Relaxed structures: Mg3PtPd

Films of Mg3PtPd were cut with (001), (010) or (110) faces. Each has the bulk's composition, and bare surfaces. Indices refer to the conventional cell of the ordered crystal (Cmcm). On the tetragonal axes of the simpler crystal in which Pd and Pt aren't told apart, (001) is of the type {110}, (010) is of the type {001} and (110) is of the type {112}. The in-plane lattice was held at the bulk's, and all atoms relaxed.

Mg3PtPd (Cmcm), relaxed in PBEsol:
{"group": "Cmcm", "cell": {"a": 4.563, "b": 15.886, "c": 4.56}, "sites": [["Mg", "4c", 0, 0.0629, 0.25], ["Mg", "4c", 0, 0.2497, 0.25], ["Mg", "4c", 0, 0.436, 0.25], ["Pd", "4c", 0, 0.3465, 0.75], ["Pt", "4c", 0, 0.1516, 0.75]]}

The (001) surface of Mg3PtPd (Cmcm), 9.1 Å film, relaxed in r2SCAN:
20
Lattice="8.2962 0.004 0 -1.2631 4.3963 0 0 0 19.8405" pbc="T T F"
Mg 6.668 1.916 6.327
Mg 0.937 0.269 6.4
Mg 3.852 1.107 6.505
Pd 1.714 2.872 6.642
Pt 4.737 3.741 6.674
Pt 2.291 0.658 8.745
Pd 5.368 1.542 8.791
Mg 0.31 2.469 8.758
Mg 3.207 3.301 8.835
Mg 6.088 4.129 8.81
Mg 0.945 0.272 11.03
Mg 3.826 1.099 11.005
Pd 1.665 2.858 11.049
Mg 6.724 1.932 11.082
Pt 4.743 3.742 11.095
Pt 2.296 0.66 13.167
Pd 5.319 1.528 13.199
Mg 3.181 3.294 13.335
Mg 6.096 4.131 13.44
Mg 0.365 2.485 13.514

The (001) surface of Mg3PtPd (Cmcm), 9.1 Å film, relaxed in PBEsol:
20
Lattice="8.2643 0.0008 0 -1.26 4.3853 0 0 0 19.8405" pbc="T T F"
Mg 6.642 1.908 6.325
Mg 0.935 0.269 6.392
Mg 3.834 1.101 6.491
Pd 1.722 2.868 6.667
Pt 4.701 3.724 6.687
Pt 2.28 0.655 8.739
Pd 5.345 1.536 8.777
Mg 0.303 2.461 8.769
Mg 6.069 4.117 8.813
Mg 3.194 3.291 8.853
Mg 0.936 0.269 11.027
Mg 3.81 1.095 10.987
Mg 6.702 1.925 11.072
Pd 1.659 2.85 11.063
Pt 4.725 3.731 11.102
Pt 2.303 0.662 13.153
Pd 5.282 1.518 13.174
Mg 3.171 3.285 13.35
Mg 6.07 4.117 13.448
Mg 0.362 2.478 13.516

The (010) surface of Mg3PtPd (Cmcm), 15.9 Å film, relaxed in r2SCAN:
20
Lattice="4.5712 0 0 0 4.5742 0 0 0 26.8845" pbc="T T F"
Mg 3.428 0 6.546
Mg 1.143 2.287 6.548
Pt 1.143 0 7.897
Pd 3.428 2.287 7.934
Mg 3.428 0 9.483
Mg 1.143 2.287 9.488
Pd 1.143 0 11.019
Pt 3.428 2.287 11.046
Mg 3.428 0 12.432
Mg 1.143 2.287 12.448
Mg 3.428 2.287 14.436
Mg 1.143 0 14.453
Pt 1.143 2.287 15.838
Pd 3.428 0 15.865
Mg 1.143 0 17.401
Mg 3.428 2.287 17.397
Pt 3.428 0 18.987
Pd 1.143 2.287 18.95
Mg 1.143 0 20.338
Mg 3.428 2.287 20.336

The (010) surface of Mg3PtPd (Cmcm), 15.9 Å film, relaxed in PBEsol:
20
Lattice="4.5598 0 0 0 4.5627 0 0 0 26.8845" pbc="T T F"
Mg 3.42 0 6.56
Mg 1.14 2.281 6.561
Pt 1.14 0 7.926
Pd 3.42 2.281 7.965
Mg 3.42 0 9.496
Mg 1.14 2.281 9.5
Pd 1.14 0 11.024
Pt 3.42 2.281 11.049
Mg 3.42 0 12.437
Mg 1.14 2.281 12.453
Mg 1.14 0 14.447
Mg 3.42 2.281 14.432
Pt 1.14 2.281 15.835
Pd 3.42 0 15.861
Mg 1.14 0 17.388
Mg 3.42 2.281 17.385
Pd 1.14 2.281 18.92
Pt 3.42 0 18.959
Mg 1.14 0 20.325
Mg 3.42 2.281 20.323

The (110) surface of Mg3PtPd (Cmcm), 8.8 Å film, relaxed in r2SCAN:
20
Lattice="4.5712 0 0 0 8.2962 0 0 0 21.2104" pbc="T T F"
Mg 1.143 7.606 6.365
Pd 3.428 6.375 7.123
Mg 1.143 4.918 7.413
Mg 1.143 2.17 7.976
Pt 3.428 3.507 8.029
Mg 3.428 0.365 8.486
Pt 1.143 7.286 8.956
Mg 3.428 5.712 9.642
Pd 1.143 4.109 10.051
Mg 3.428 2.811 10.484
Mg 1.143 0.985 10.726
Pd 3.428 7.983 11.159
Mg 1.143 6.38 11.569
Pt 3.428 4.806 12.254
Mg 1.143 3.431 12.725
Pt 1.143 0.289 13.181
Mg 3.428 1.625 13.234
Mg 3.428 7.174 13.798
Pd 1.143 5.717 14.087
Mg 3.428 4.486 14.845

The (110) surface of Mg3PtPd (Cmcm), 8.8 Å film, relaxed in PBEsol:
20
Lattice="4.5598 0 0 0 8.2643 0 0 0 21.2104" pbc="T T F"
Mg 1.14 7.58 6.361
Pd 3.42 6.348 7.153
Mg 1.14 4.898 7.411
Mg 1.14 2.158 7.95
Pt 3.42 3.499 8.049
Mg 3.42 0.376 8.493
Pt 1.14 7.249 8.954
Mg 3.42 5.691 9.659
Pd 1.14 4.081 10.043
Mg 3.42 2.791 10.506
Mg 1.14 0.99 10.704
Pd 3.42 7.964 11.167
Mg 1.14 6.354 11.551
Pt 3.42 4.796 12.257
Mg 1.14 3.405 12.717
Pt 1.14 0.282 13.161
Mg 3.42 1.624 13.26
Mg 3.42 7.148 13.799
Pd 1.14 5.697 14.058
Mg 3.42 4.465 14.85
